Relaxed structures: YbBi2O4Cl

One point defect at a time was put into YbBi2O4Cl: O vacancy; Yb vacancy; Cl interstitial. The perfect cell has 32 atoms. Its lattice was held, and the atoms relaxed.

YbBi2O4Cl (P4/mmm), relaxed in r2SCAN (VASP):
{"group": "P4/mmm", "cell": {"a": 3.861, "c": 8.898}, "sites": [["Bi", "2h", 0.5, 0.5, 0.2688], ["Cl", "1b", 0, 0, 0.5], ["O", "4i", 0, 0.5, 0.1536], ["Yb", "1a", 0, 0, 0]]}

YbBi2O4Cl (P4/mmm), relaxed in PBEsol (VASP):
{"group": "P4/mmm", "cell": {"a": 3.842, "c": 8.776}, "sites": [["Bi", "2h", 0.5, 0.5, 0.2736], ["Cl", "1b", 0, 0, 0.5], ["O", "4i", 0, 0.5, 0.155], ["Yb", "1a", 0, 0, 0]]}

YbBi2O4Cl (P4/mmm), relaxed in optPBE-vdW (VASP):
{"group": "P4/mmm", "cell": {"a": 3.91, "c": 9.045}, "sites": [["Bi", "2h", 0.5, 0.5, 0.2708], ["Cl", "1b", 0, 0, 0.5], ["O", "4i", 0, 0.5, 0.1545], ["Yb", "1a", 0, 0, 0]]}

A neutral O vacancy in YbBi2O4Cl (P4/mmm), 32-atom cell, relaxed in r2SCAN (VASP):
{"group": "Imm2", "cell": {"a": 7.722, "b": 7.722, "c": 17.795}, "sites": [["Bi", "4d", 0, 0.2434, 0.6131], ["Bi", "4d", 0, 0.2506, 0.117], ["Bi", "4d", 0, 0.257, 0.8819], ["Bi", "4d", 0, 0.2673, 0.3954], ["Cl", "4c", 0.2402, 0.5, 0.0011], ["Cl", "4c", 0.2487, 0.5, 0.496], ["O", "2a", 0, 0, 0.18], ["O", "2a", 0, 0, 0.6738], ["O", "2a", 0, 0, 0.8248], ["O", "2b", 0, 0.5, 0.1753], ["O", "2b", 0, 0.5, 0.3364], ["O", "2b", 0, 0.5, 0.6653], ["O", "2b", 0, 0.5, 0.8203], ["O", "8e", 0.2285, 0.2297, 0.3283], ["O", "8e", 0.2452, 0.247, 0.6722], ["Yb", "4c", 0.2379, 0.5, 0.7422], ["Yb", "4c", 0.2458, 0.5, 0.2505]]}

A neutral O vacancy in YbBi2O4Cl (P4/mmm), 32-atom cell, relaxed in PBEsol (VASP):
{"group": "Imm2", "cell": {"a": 7.683, "b": 7.683, "c": 17.551}, "sites": [["Bi", "4d", 0, 0.2323, 0.3978], ["Bi", "4d", 0, 0.2429, 0.8845], ["Bi", "4d", 0, 0.249, 0.1143], ["Bi", "4d", 0, 0.2564, 0.6106], ["Cl", "4c", 0.2399, 0, 0.0001], ["Cl", "4c", 0.249, 0, 0.496], ["O", "2a", 0, 0, 0.1746], ["O", "2a", 0, 0, 0.3364], ["O", "2a", 0, 0, 0.6648], ["O", "2a", 0, 0, 0.821], ["O", "2b", 0, 0.5, 0.1784], ["O", "2b", 0, 0.5, 0.6735], ["O", "2b", 0, 0.5, 0.8261], ["O", "8e", 0.2288, 0.2702, 0.329], ["O", "8e", 0.2457, 0.2535, 0.6716], ["Yb", "4c", 0.2379, 0, 0.7425], ["Yb", "4c", 0.2459, 0, 0.2515]]}

A neutral O vacancy in YbBi2O4Cl (P4/mmm), 32-atom cell, relaxed in optPBE-vdW (VASP):
{"group": "Imm2", "cell": {"a": 7.82, "b": 7.82, "c": 18.09}, "sites": [["Bi", "4d", 0, 0.2443, 0.6117], ["Bi", "4d", 0, 0.251, 0.1158], ["Bi", "4d", 0, 0.2572, 0.8829], ["Bi", "4d", 0, 0.2673, 0.3962], ["Cl", "4c", 0.2393, 0.5, 0.9997], ["Cl", "4c", 0.2492, 0, 0.9959], ["O", "2a", 0, 0, 0.1792], ["O", "2a", 0, 0, 0.673], ["O", "2a", 0, 0, 0.8256], ["O", "2b", 0, 0.5, 0.1751], ["O", "2b", 0, 0.5, 0.3369], ["O", "2b", 0, 0.5, 0.6652], ["O", "2b", 0, 0.5, 0.8209], ["O", "8e", 0.2274, 0.2293, 0.3288], ["O", "8e", 0.2454, 0.2464, 0.6719], ["Yb", "4c", 0.2383, 0.5, 0.7431], ["Yb", "4c", 0.2458, 0.5, 0.2518]]}

A neutral Yb vacancy in YbBi2O4Cl (P4/mmm), 32-atom cell, relaxed in r2SCAN (VASP):
{"group": "I4/mmm", "cell": {"a": 7.722, "c": 17.795}, "sites": [["Bi", "16m", 0.2472, 0.2472, 0.1329], ["Cl", "4d", 0, 0.5, 0.25], ["Cl", "4e", 0, 0, 0.2482], ["O", "16n", 0, 0.2484, 0.4237], ["O", "16n", 0, 0.2573, 0.0783], ["Yb", "2b", 0, 0, 0.5], ["Yb", "4c", 0, 0.5, 0]]}

A neutral Yb vacancy in YbBi2O4Cl (P4/mmm), 32-atom cell, relaxed in PBEsol (VASP):
{"group": "I4/mmm", "cell": {"a": 7.683, "c": 17.551}, "sites": [["Bi", "16m", 0.2477, 0.2477, 0.1367], ["Cl", "4d", 0, 0.5, 0.25], ["Cl", "4e", 0, 0, 0.2486], ["O", "16n", 0, 0.2487, 0.4221], ["O", "16n", 0, 0.2569, 0.0799], ["Yb", "2b", 0, 0, 0.5], ["Yb", "4c", 0, 0.5, 0]]}

A neutral Yb vacancy in YbBi2O4Cl (P4/mmm), 32-atom cell, relaxed in optPBE-vdW (VASP):
{"group": "I4/mmm", "cell": {"a": 7.82, "c": 18.09}, "sites": [["Bi", "16m", 0.2477, 0.2477, 0.1356], ["Cl", "4d", 0, 0.5, 0.25], ["Cl", "4e", 0, 0, 0.249], ["O", "16n", 0, 0.249, 0.4222], ["O", "16n", 0, 0.2566, 0.0795], ["Yb", "2b", 0, 0, 0.5], ["Yb", "4c", 0, 0.5, 0]]}

A neutral Cl interstitial in YbBi2O4Cl (P4/mmm), 32-atom cell, relaxed in r2SCAN (VASP):
{"group": "Immm", "cell": {"a": 7.722, "b": 7.722, "c": 17.795}, "sites": [["Bi", "16o", 0.2454, 0.2559, 0.3806], ["Cl", "2a", 0, 0, 0], ["Cl", "2b", 0, 0.5, 0.5], ["Cl", "2c", 0, 0, 0.5], ["Cl", "4f", 0.1573, 0.5, 0], ["O", "8l", 0, 0.2496, 0.1707], ["O", "8l", 0, 0.2524, 0.3214], ["O", "8m", 0.2464, 0, 0.3278], ["O", "8m", 0.2488, 0.5, 0.3212], ["Yb", "4i", 0, 0, 0.2502], ["Yb", "4j", 0, 0.5, 0.245]]}

A neutral Cl interstitial in YbBi2O4Cl (P4/mmm), 32-atom cell, relaxed in PBEsol (VASP):
{"group": "Immm", "cell": {"a": 7.683, "b": 7.683, "c": 17.551}, "sites": [["Bi", "16o", 0.2449, 0.2563, 0.3825], ["Cl", "2a", 0, 0, 0], ["Cl", "2b", 0, 0.5, 0.5], ["Cl", "2c", 0, 0, 0.5], ["Cl", "4f", 0.157, 0.5, 0], ["O", "8l", 0, 0.2494, 0.17], ["O", "8l", 0, 0.2525, 0.3215], ["O", "8m", 0.2459, 0, 0.3283], ["O", "8m", 0.2484, 0.5, 0.3213], ["Yb", "4i", 0, 0, 0.25], ["Yb", "4j", 0, 0.5, 0.2447]]}

A neutral Cl interstitial in YbBi2O4Cl (P4/mmm), 32-atom cell, relaxed in optPBE-vdW (VASP):
{"group": "Immm", "cell": {"a": 7.82, "b": 7.82, "c": 18.09}, "sites": [["Bi", "16o", 0.2456, 0.2561, 0.3813], ["Cl", "2a", 0, 0, 0], ["Cl", "2b", 0, 0.5, 0.5], ["Cl", "2c", 0, 0, 0.5], ["Cl", "4f", 0.1575, 0.5, 0], ["O", "8l", 0, 0.2496, 0.1709], ["O", "8l", 0, 0.2523, 0.3218], ["O", "8m", 0.2465, 0, 0.3279], ["O", "8m", 0.2489, 0.5, 0.3213], ["Yb", "4i", 0, 0, 0.2503], ["Yb", "4j", 0, 0.5, 0.2452]]}
